Relaxed structures: BaAl2ZrO6

In BaAl2ZrO6, every Ba atom was replaced by Ca, Sr or Pb. Each began in the structure of BaAl2ZrO6, and the atoms and the lattice relaxed within its symmetry.

BaAl2ZrO6 (Imm2), unstable to distortion according to a learned potential, relaxed in PBEsol (VASP):
{"group": "Imm2", "cell": {"a": 5.454, "b": 7.514, "c": 5.325}, "sites": [["Al", "4d", 0, 0.2428, 0.4997], ["Ba", "2a", 0, 0, 0.9981], ["O", "2a", 0, 0, 0.4566], ["O", "2b", 0, 0.5, 0.6413], ["O", "8e", 0.2196, 0.3016, 0.2172], ["Zr", "2b", 0, 0.5, 0.0359]]}

SrAl2ZrO6 (Imm2), unstable to distortion according to a learned potential, relaxed in PBEsol (VASP):
{"group": "Imm2", "cell": {"a": 5.301, "b": 7.422, "c": 5.227}, "sites": [["Al", "4d", 0, 0.2441, 0.4998], ["O", "2a", 0, 0, 0.437], ["O", "2b", 0, 0.5, 0.6337], ["O", "8e", 0.2267, 0.3041, 0.2252], ["Sr", "2a", 0, 0, 0.995], ["Zr", "2b", 0, 0.5, 0.0336]]}

SrAl2ZrO6 (Imm2), held on the lattice of BaAl2ZrO6, relaxed in PBEsol (VASP):
{"group": "Imm2", "cell": {"a": 5.455, "b": 7.514, "c": 5.325}, "sites": [["Al", "4d", 0, 0.2421, 0.4993], ["O", "2a", 0, 0, 0.4346], ["O", "2b", 0, 0.5, 0.6417], ["O", "8e", 0.2246, 0.3065, 0.2233], ["Sr", "2a", 0, 0, 0.9942], ["Zr", "2b", 0, 0.5, 0.0377]]}
